Relaxed structures: TiW2TaSi4

In TiW2TaSi4, every W atom was replaced by V or Mo. Each began in the structure of TiW2TaSi4, and the atoms and the lattice relaxed within its symmetry.

TiW2TaSi4 (Pmm2), relaxed in r2SCAN (our DFT code):
{"group": "Pmm2", "cell": {"a": 3.021, "b": 7.653, "c": 5.212}, "sites": [["Si", "2g", 0, 0.2418, 0.6381], ["Si", "2h", 0.5, 0.2417, 0.1292], ["Ta", "1d", 0.5, 0.5, 0.4667], ["Ti", "1b", 0, 0.5, 0.9692], ["W", "1a", 0, 0, 0.9683], ["W", "1c", 0.5, 0, 0.4671]]}

TiW2TaSi4 (Pmm2), relaxed in PBEsol (our DFT code):
{"group": "Pmm2", "cell": {"a": 2.978, "b": 7.732, "c": 5.151}, "sites": [["Si", "2g", 0, 0.2426, 0.6384], ["Si", "2h", 0.5, 0.2429, 0.1295], ["Ta", "1d", 0.5, 0.5, 0.4666], ["Ti", "1b", 0, 0.5, 0.9688], ["W", "1a", 0, 0, 0.9681], ["W", "1c", 0.5, 0, 0.4667]]}

TiW2TaSi4 (Pmm2), relaxed in vdW-DF2 (VASP):
{"group": "Pmm2", "cell": {"a": 3.143, "b": 7.651, "c": 5.424}, "sites": [["Si", "2g", 0, 0.2426, 0.6379], ["Si", "2h", 0.5, 0.242, 0.1297], ["Ta", "1d", 0.5, 0.5, 0.4662], ["Ti", "1b", 0, 0.5, 0.9694], ["W", "1a", 0, 0, 0.9681], ["W", "1c", 0.5, 0, 0.467]]}

TiV2TaSi4 (Pmm2), relaxed in PBEsol (our DFT code):
{"group": "Pmm2", "cell": {"a": 2.91, "b": 7.99, "c": 4.81}, "sites": [["Si", "2g", 0, 0.2374, 0.6348], ["Si", "2h", 0.5, 0.2381, 0.1252], ["Ta", "1d", 0.5, 0.5, 0.4701], ["Ti", "1b", 0, 0.5, 0.9723], ["V", "1a", 0, 0, 0.9732], ["V", "1c", 0.5, 0, 0.4703]]}

TiV2TaSi4 (Pmm2), relaxed in vdW-DF2 (VASP):
{"group": "Pmm2", "cell": {"a": 3.044, "b": 8.056, "c": 4.985}, "sites": [["Si", "2g", 0, 0.2372, 0.6359], ["Si", "2h", 0.5, 0.2375, 0.1227], ["Ta", "1d", 0.5, 0.5, 0.4704], ["Ti", "1b", 0, 0.5, 0.9734], ["V", "1a", 0, 0, 0.9749], ["V", "1c", 0.5, 0, 0.4702]]}

TiMo2TaSi4 (Pmm2), relaxed in PBEsol (our DFT code):
{"group": "Pmm2", "cell": {"a": 2.976, "b": 7.735, "c": 5.14}, "sites": [["Mo", "1a", 0, 0, 0.9683], ["Mo", "1c", 0.5, 0, 0.4671], ["Si", "2g", 0, 0.2404, 0.6381], ["Si", "2h", 0.5, 0.2404, 0.1295], ["Ta", "1d", 0.5, 0.5, 0.4663], ["Ti", "1b", 0, 0.5, 0.969]]}

TiMo2TaSi4 (Pmm2), relaxed in vdW-DF2 (VASP):
{"group": "Pmm2", "cell": {"a": 3.14, "b": 7.657, "c": 5.427}, "sites": [["Mo", "1a", 0, 0, 0.9676], ["Mo", "1c", 0.5, 0, 0.467], ["Si", "2g", 0, 0.2407, 0.638], ["Si", "2h", 0.5, 0.2397, 0.1301], ["Ta", "1d", 0.5, 0.5, 0.4655], ["Ti", "1b", 0, 0.5, 0.9697]]}
